Relaxed structures: Ti2Mo8Ge3Si3

One point defect at a time was put into Ti2Mo8Ge3Si3: Ti vacancy; Ti-on-Ge antisite (next to 2 Ge and 8 Mo). The perfect cell has 32 atoms. Its lattice was held, and the atoms relaxed.

A neutral Ti vacancy in Ti2Mo8Ge3Si3 (P1), 32-atom cell, relaxed in r2SCAN:
31
Lattice="-2.4585 -6.8992 0 2.4585 0 6.9159 -9.8341 0 0" pbc="T T T"
Si -5.115 -4.704 0.014
Si -7.358 -2.257 0.005
Si -2.607 -2.195 0.007
Mo -7.4 -4.453 1.323
Mo -2.473 -4.484 1.272
Mo -4.937 -2.45 1.291
Mo -9.845 -2.415 1.295
Ge -4.783 -0.005 2.197
Ge -2.485 -6.897 2.28
Mo -9.824 -5.56 2.374
Mo -4.905 -5.542 2.411
Mo -7.369 -1.347 2.384
Mo -2.438 -1.349 2.405
Ge -1.222 -3.467 3.445
Ge -8.603 -3.466 3.481
Ge -6.152 -3.428 3.486
Ge -3.688 -3.438 3.456
Mo -7.362 -5.603 4.549
Mo 0.024 -1.36 4.538
Si -9.859 -6.894 4.625
Mo -2.434 -5.536 4.562
Mo -4.897 -1.298 4.565
Si -2.259 -0.008 4.67
Mo -4.94 -4.506 5.587
Mo -0.008 -4.506 5.637
Mo -7.384 -2.373 5.621
Mo -2.47 -2.42 5.613
Ti -1.394 -6.881 6.896
Si -7.345 -4.641 6.914
Ti -6.139 0 6.909
Ti -3.535 -0.002 6.859

A neutral Ti vacancy in Ti2Mo8Ge3Si3 (P1), 32-atom cell, relaxed in PBEsol (doubtful: it relaxed to a cell whose proportions differ from the given one's by over 8%):
31
Lattice="-2.4434 -6.8669 0 2.4434 0 6.8826 -9.7737 0 0" pbc="T T T"
Si -5.076 -4.686 0.015
Si -7.316 -2.248 0.002
Si -2.593 -2.19 0.008
Mo -2.456 -4.461 1.277
Mo -7.356 -4.433 1.322
Mo -9.783 -2.402 1.297
Mo -4.908 -2.44 1.294
Ge -4.75 -0.006 2.188
Ge -2.464 -6.863 2.266
Mo -9.764 -5.532 2.362
Mo -4.872 -5.522 2.409
Mo -7.323 -1.34 2.375
Mo -2.422 -1.341 2.401
Ge -3.665 -3.422 3.439
Ge -1.215 -3.45 3.431
Ge -8.55 -3.448 3.464
Ge -6.114 -3.414 3.467
Mo -7.317 -5.571 4.52
Mo -2.422 -5.514 4.531
Mo 0.023 -1.351 4.511
Mo -4.869 -1.298 4.534
Si -9.792 -6.86 4.6
Si -2.256 -0.009 4.658
Mo -4.907 -4.48 5.556
Mo -0.008 -4.481 5.6
Mo -7.338 -2.361 5.584
Mo -2.457 -2.415 5.58
Ti -5.966 -6.866 6.836
Ti -8.544 -6.866 6.873
Ti -1.375 -6.856 6.862
Si -7.307 -4.612 6.877

A neutral Ti-on-Ge antisite (next to 2 Ge and 8 Mo) in Ti2Mo8Ge3Si3 (P1), 32-atom cell, relaxed in r2SCAN:
32
Lattice="-2.4585 -6.8992 0 2.4585 0 6.9159 -9.8341 0 0" pbc="T T T"
Si -9.827 -4.619 0.008
Si -4.918 -4.603 0.004
Si -2.449 -2.288 0.019
Mo -7.39 -4.5 1.326
Mo -2.402 -4.472 1.323
Mo -9.826 -2.402 1.306
Mo -4.963 -2.426 1.324
Ge -2.446 -6.875 2.318
Ge -4.925 -0.024 2.311
Mo -9.815 -5.541 2.383
Mo -4.967 -5.521 2.378
Mo -7.39 -1.355 2.37
Mo -2.412 -1.369 2.381
Ge -6.146 -3.451 3.459
Ge -8.606 -3.441 3.455
Ti -3.688 -3.449 3.454
Ge -1.23 -3.444 3.468
Si -4.918 -6.897 4.589
Mo -7.395 -5.539 4.564
Mo -2.407 -5.534 4.568
Mo -4.97 -1.362 4.566
Mo 0.016 -1.353 4.569
Si -7.379 -0.006 4.599
Mo -4.967 -4.514 5.577
Mo 0.017 -4.521 5.581
Mo -7.395 -2.392 5.599
Mo -2.407 -2.386 5.578
Ti -3.685 -6.889 6.89
Ti -1.231 -6.888 6.908
Si -4.933 -2.306 6.904
Ti -6.14 -0.011 6.9
Ti -3.695 -0.012 6.889

A neutral Ti-on-Ge antisite (next to 2 Ge and 8 Mo) in Ti2Mo8Ge3Si3 (P1), 32-atom cell, relaxed in PBEsol (doubtful: it relaxed to a cell whose proportions differ from the given one's by over 8%):
32
Lattice="-2.4434 -6.8669 0 2.4434 0 6.8826 -9.7737 0 0" pbc="T T T"
Si -9.768 -4.594 0.008
Si -4.888 -4.581 0.002
Si -2.434 -2.281 0.017
Mo -7.344 -4.477 1.321
Mo -2.395 -4.453 1.32
Mo -9.765 -2.391 1.306
Mo -4.926 -2.414 1.32
Ge -2.433 -6.845 2.304
Ge -4.895 -0.021 2.299
Mo -9.756 -5.519 2.375
Mo -4.932 -5.5 2.371
Mo -2.403 -1.358 2.373
Mo -7.343 -1.346 2.363
Ge -8.553 -3.426 3.439
Ge -6.104 -3.435 3.443
Ti -3.665 -3.431 3.438
Ge -1.226 -3.429 3.45
Mo -7.348 -5.515 4.538
Mo -2.398 -5.512 4.539
Mo -4.933 -1.353 4.539
Mo 0.015 -1.344 4.542
Si -4.887 -6.865 4.569
Si -7.333 -0.005 4.579
Mo -4.931 -4.491 5.55
Mo -2.397 -2.376 5.549
Mo 0.016 -4.498 5.552
Mo -7.349 -2.381 5.567
Ti -3.662 -6.858 6.858
Ti -1.224 -6.857 6.875
Si -4.901 -2.295 6.872
Ti -6.103 -0.009 6.869
Ti -3.671 -0.011 6.858
